Relaxed structures: LiBiO2

Biaxial strain was applied to LiBiO2 in the (100) plane. Positive strain is tensile. Indices refer to the conventional cell of the ordered crystal (P4mm). The atoms and the rest of the lattice relaxed, so that the only stress is the imposed one.

LiBiO2 (P4mm), relaxed in PBE+D3(BJ) (VASP):
{"group": "P4mm", "cell": {"a": 3.939, "c": 3.552}, "sites": [["Bi", "1b", 0.5, 0.5, 0.2453], ["Li", "1a", 0, 0, 0.8669], ["O", "2c", 0, 0.5, 0.9439]]}

LiBiO2 (P4mm), +1.5% biaxial strain in the (100) plane, relaxed in PBE+D3(BJ) (VASP):
{"group": "Pmm2", "cell": {"a": 3.868, "b": 3.999, "c": 3.605}, "sites": [["Bi", "1d", 0.5, 0.5, 0.2416], ["Li", "1a", 0, 0, 0.8664], ["O", "1b", 0, 0.5, 0.9275], ["O", "1c", 0.5, 0, 0.9644]]}

LiBiO2 (P4mm), +3% biaxial strain in the (100) plane, relaxed in PBE+D3(BJ) (VASP):
{"group": "Pmm2", "cell": {"a": 3.799, "b": 4.058, "c": 3.658}, "sites": [["Bi", "1d", 0.5, 0.5, 0.2378], ["Li", "1a", 0, 0, 0.865], ["O", "1b", 0, 0.5, 0.9131], ["O", "1c", 0.5, 0, 0.9841]]}

LiBiO2 (P4mm), +4.5% biaxial strain in the (100) plane, relaxed in PBE+D3(BJ) (VASP):
{"group": "Pmm2", "cell": {"a": 3.732, "b": 4.117, "c": 3.712}, "sites": [["Bi", "1d", 0.5, 0.5, 0.2334], ["Li", "1a", 0, 0, 0.8637], ["O", "1b", 0, 0.5, 0.9004], ["O", "1c", 0.5, 0, 0.0024]]}

LiBiO2 (P4mm), +4.5% biaxial strain in the (100) plane, other dimensions held, relaxed in PBE+D3(BJ) (VASP):
{"group": "Pmm2", "cell": {"a": 3.939, "b": 4.117, "c": 3.712}, "sites": [["Bi", "1d", 0.5, 0.5, 0.222], ["Li", "1a", 0, 0, 0.8751], ["O", "1b", 0, 0.5, 0.9279], ["O", "1c", 0.5, 0, 0.975]]}
